Relaxed structures: Li2O

Biaxial strain was applied to Li2O in the (001) plane. Positive strain is tensile. The atoms and the rest of the lattice relaxed, so that the only stress is the imposed one.

Li2O (P42/mnm), relaxed in WC (Quantum ESPRESSO):
{"group": "P4_2/mnm", "cell": {"a": 4.297, "c": 3.067}, "sites": [["Li", "4f", 0.1883, 0.8117, 0.5], ["O", "2a", 0, 0, 0]]}

Li2O (P42/mnm), +1% biaxial strain in the (001) plane, relaxed in PBEsol (VASP):
{"group": "P4_2/mnm", "cell": {"a": 4.331, "c": 3.053}, "sites": [["Li", "4f", 0.1886, 0.8114, 0.5], ["O", "2a", 0, 0, 0]]}

Li2O (P42/mnm), +1% biaxial strain in the (001) plane, relaxed in WC (Quantum ESPRESSO):
{"group": "P4_2/mnm", "cell": {"a": 4.34, "c": 3.055}, "sites": [["Li", "4f", 0.1884, 0.8116, 0.5], ["O", "2a", 0, 0, 0]]}

Li2O (P42/mnm), +1% biaxial strain in the (001) plane, relaxed in r2SCAN (VASP):
{"group": "P4_2/mnm", "cell": {"a": 4.321, "c": 3.057}, "sites": [["Li", "4f", 0.1874, 0.8126, 0.5], ["O", "2a", 0, 0, 0]]}

Li2O (P42/mnm), +1% biaxial strain in the (001) plane, relaxed in LDA (SIESTA):
{"group": "P4_2/mnm", "cell": {"a": 4.28, "c": 3.011}, "sites": [["Li", "4f", 0.1887, 0.8113, 0.5], ["O", "2a", 0, 0, 0]]}

Li2O (P42/mnm), +2% biaxial strain in the (001) plane, relaxed in PBEsol (VASP):
{"group": "P4_2/mnm", "cell": {"a": 4.374, "c": 3.042}, "sites": [["Li", "4f", 0.1886, 0.8114, 0.5], ["O", "2a", 0, 0, 0]]}

Li2O (P42/mnm), +2% biaxial strain in the (001) plane, relaxed in WC (Quantum ESPRESSO):
{"group": "P4_2/mnm", "cell": {"a": 4.383, "c": 3.044}, "sites": [["Li", "4f", 0.1885, 0.8115, 0.5], ["O", "2a", 0, 0, 0]]}

Li2O (P42/mnm), +2% biaxial strain in the (001) plane, relaxed in r2SCAN (VASP):
{"group": "P4_2/mnm", "cell": {"a": 4.364, "c": 3.042}, "sites": [["Li", "4f", 0.1881, 0.8119, 0.5], ["O", "2a", 0, 0, 0]]}

Li2O (P42/mnm), +2% biaxial strain in the (001) plane, relaxed in LDA (SIESTA):
{"group": "P4_2/mnm", "cell": {"a": 4.322, "c": 3.0}, "sites": [["Li", "4f", 0.1889, 0.8111, 0.5], ["O", "2a", 0, 0, 0]]}

Li2O (P42/mnm), +3% biaxial strain in the (001) plane, relaxed in PBEsol (VASP):
{"group": "P4_2/mnm", "cell": {"a": 4.417, "c": 3.031}, "sites": [["Li", "4f", 0.1886, 0.8114, 0.5], ["O", "2a", 0, 0, 0]]}

Li2O (P42/mnm), +3% biaxial strain in the (001) plane, relaxed in WC (Quantum ESPRESSO):
{"group": "P4_2/mnm", "cell": {"a": 4.426, "c": 3.034}, "sites": [["Li", "4f", 0.1884, 0.8116, 0.5], ["O", "2a", 0, 0, 0]]}

Li2O (P42/mnm), +3% biaxial strain in the (001) plane, relaxed in r2SCAN (VASP):
{"group": "P4_2/mnm", "cell": {"a": 4.406, "c": 3.028}, "sites": [["Li", "4f", 0.1879, 0.8121, 0.5], ["O", "2a", 0, 0, 0]]}

Li2O (P42/mnm), +3% biaxial strain in the (001) plane, relaxed in LDA (SIESTA):
{"group": "P4_2/mnm", "cell": {"a": 4.364, "c": 2.99}, "sites": [["Li", "4f", 0.189, 0.811, 0.5], ["O", "2a", 0, 0, 0]]}

Li2O (P42/mnm), +3% biaxial strain in the (001) plane, other dimensions held, relaxed in PBEsol (VASP):
{"group": "P4_2/mnm", "cell": {"a": 4.417, "c": 3.065}, "sites": [["Li", "4f", 0.1883, 0.8117, 0.5], ["O", "2a", 0, 0, 0]]}

Li2O (P42/mnm), +3% biaxial strain in the (001) plane, other dimensions held, relaxed in WC (Quantum ESPRESSO):
{"group": "P4_2/mnm", "cell": {"a": 4.426, "c": 3.067}, "sites": [["Li", "4f", 0.1882, 0.8118, 0.5], ["O", "2a", 0, 0, 0]]}

Li2O (P42/mnm), +3% biaxial strain in the (001) plane, other dimensions held, relaxed in r2SCAN (VASP):
{"group": "P4_2/mnm", "cell": {"a": 4.406, "c": 3.069}, "sites": [["Li", "4f", 0.1874, 0.8126, 0.5], ["O", "2a", 0, 0, 0]]}

Li2O (P42/mnm), +3% biaxial strain in the (001) plane, other dimensions held, relaxed in LDA (SIESTA):
{"group": "P4_2/mnm", "cell": {"a": 4.364, "c": 3.024}, "sites": [["Li", "4f", 0.1886, 0.8114, 0.5], ["O", "2a", 0, 0, 0]]}
